Relaxed structures: Zn2STe

Biaxial strain was applied to Zn2STe in the (0001) plane. Positive strain is tensile. Indices refer to the conventional cell of the ordered crystal (R3m). On the cubic axes of the simpler crystal in which S and Te aren't told apart, (0001) is of the type {111}. The atoms and the rest of the lattice relaxed, so that the only stress is the imposed one.

Zn2STe (R3m), relaxed in PBE+D3(BJ) (GPAW):
{"group": "R3m", "cell": {"a": 4.051, "c": 19.883}, "sites": [["S", "3a", 0, 0, 0.8758], ["Te", "3a", 0, 0, 0.3734], ["Zn", "3a", 0, 0, 0.2415], ["Zn", "3a", 0, 0, 0.7593]]}

Zn2STe (R3m), relaxed in PBE (SIESTA):
{"group": "R3m", "cell": {"a": 4.105, "c": 20.113}, "sites": [["S", "3a", 0, 0, 0.124], ["Te", "3a", 0, 0, 0.6266], ["Zn", "3a", 0, 0, 0.2399], ["Zn", "3a", 0, 0, 0.7595]]}

Zn2STe (R3m), +0.75% biaxial strain in the (0001) plane, relaxed in PBEsol (Quantum ESPRESSO):
{"group": "R3m", "cell": {"a": 4.074, "c": 19.762}, "sites": [["S", "3a", 0, 0, 0.1241], ["Te", "3a", 0, 0, 0.6261], ["Zn", "3a", 0, 0, 0.2409], ["Zn", "3a", 0, 0, 0.7589]]}

Zn2STe (R3m), +0.75% biaxial strain in the (0001) plane, relaxed in PBE+D3(BJ) (GPAW):
{"group": "R3m", "cell": {"a": 4.082, "c": 19.789}, "sites": [["S", "3a", 0, 0, 0.1239], ["Te", "3a", 0, 0, 0.6262], ["Zn", "3a", 0, 0, 0.2412], ["Zn", "3a", 0, 0, 0.7587]]}

Zn2STe (R3m), +0.75% biaxial strain in the (0001) plane, relaxed in PBE (SIESTA):
{"group": "R3m", "cell": {"a": 4.136, "c": 20.014}, "sites": [["S", "3a", 0, 0, 0.8763], ["Te", "3a", 0, 0, 0.3738], ["Zn", "3a", 0, 0, 0.2402], ["Zn", "3a", 0, 0, 0.7597]]}

Zn2STe (R3m), +1.5% biaxial strain in the (0001) plane, relaxed in PBEsol (Quantum ESPRESSO):
{"group": "R3m", "cell": {"a": 4.105, "c": 19.67}, "sites": [["S", "3a", 0, 0, 0.8762], ["Te", "3a", 0, 0, 0.3743], ["Zn", "3a", 0, 0, 0.2408], ["Zn", "3a", 0, 0, 0.7588]]}

Zn2STe (R3m), +1.5% biaxial strain in the (0001) plane, relaxed in PBE+D3(BJ) (GPAW):
{"group": "R3m", "cell": {"a": 4.112, "c": 19.699}, "sites": [["S", "3a", 0, 0, 0.1237], ["Te", "3a", 0, 0, 0.6257], ["Zn", "3a", 0, 0, 0.2416], ["Zn", "3a", 0, 0, 0.759]]}

Zn2STe (R3m), +1.5% biaxial strain in the (0001) plane, relaxed in PBE (SIESTA):
{"group": "R3m", "cell": {"a": 4.167, "c": 19.926}, "sites": [["S", "3a", 0, 0, 0.1235], ["Te", "3a", 0, 0, 0.6258], ["Zn", "3a", 0, 0, 0.2407], ["Zn", "3a", 0, 0, 0.76]]}

Zn2STe (R3m), +2.25% biaxial strain in the (0001) plane, relaxed in PBEsol (Quantum ESPRESSO):
{"group": "R3m", "cell": {"a": 4.135, "c": 19.579}, "sites": [["S", "3a", 0, 0, 0.8764], ["Te", "3a", 0, 0, 0.3747], ["Zn", "3a", 0, 0, 0.2406], ["Zn", "3a", 0, 0, 0.7584]]}

Zn2STe (R3m), +2.25% biaxial strain in the (0001) plane, relaxed in PBE+D3(BJ) (GPAW):
{"group": "R3m", "cell": {"a": 4.142, "c": 19.609}, "sites": [["S", "3a", 0, 0, 0.1235], ["Te", "3a", 0, 0, 0.6253], ["Zn", "3a", 0, 0, 0.242], ["Zn", "3a", 0, 0, 0.7592]]}

Zn2STe (R3m), +2.25% biaxial strain in the (0001) plane, relaxed in PBE (SIESTA):
{"group": "R3m", "cell": {"a": 4.197, "c": 19.839}, "sites": [["S", "3a", 0, 0, 0.1234], ["Te", "3a", 0, 0, 0.6254], ["Zn", "3a", 0, 0, 0.2411], ["Zn", "3a", 0, 0, 0.7602]]}

Zn2STe (R3m), +2.25% biaxial strain in the (0001) plane, other dimensions held, relaxed in PBEsol (Quantum ESPRESSO):
{"group": "R3m", "cell": {"a": 4.135, "c": 19.851}, "sites": [["S", "3a", 0, 0, 0.8758], ["Te", "3a", 0, 0, 0.3744], ["Zn", "3a", 0, 0, 0.2412], ["Zn", "3a", 0, 0, 0.7587]]}

Zn2STe (R3m), +2.25% biaxial strain in the (0001) plane, other dimensions held, relaxed in PBE+D3(BJ) (GPAW):
{"group": "R3m", "cell": {"a": 4.142, "c": 19.883}, "sites": [["S", "3a", 0, 0, 0.1241], ["Te", "3a", 0, 0, 0.6256], ["Zn", "3a", 0, 0, 0.2416], ["Zn", "3a", 0, 0, 0.7586]]}

Zn2STe (R3m), +2.25% biaxial strain in the (0001) plane, other dimensions held, relaxed in PBE (SIESTA):
{"group": "R3m", "cell": {"a": 4.197, "c": 20.112}, "sites": [["S", "3a", 0, 0, 0.124], ["Te", "3a", 0, 0, 0.6256], ["Zn", "3a", 0, 0, 0.2409], ["Zn", "3a", 0, 0, 0.7595]]}
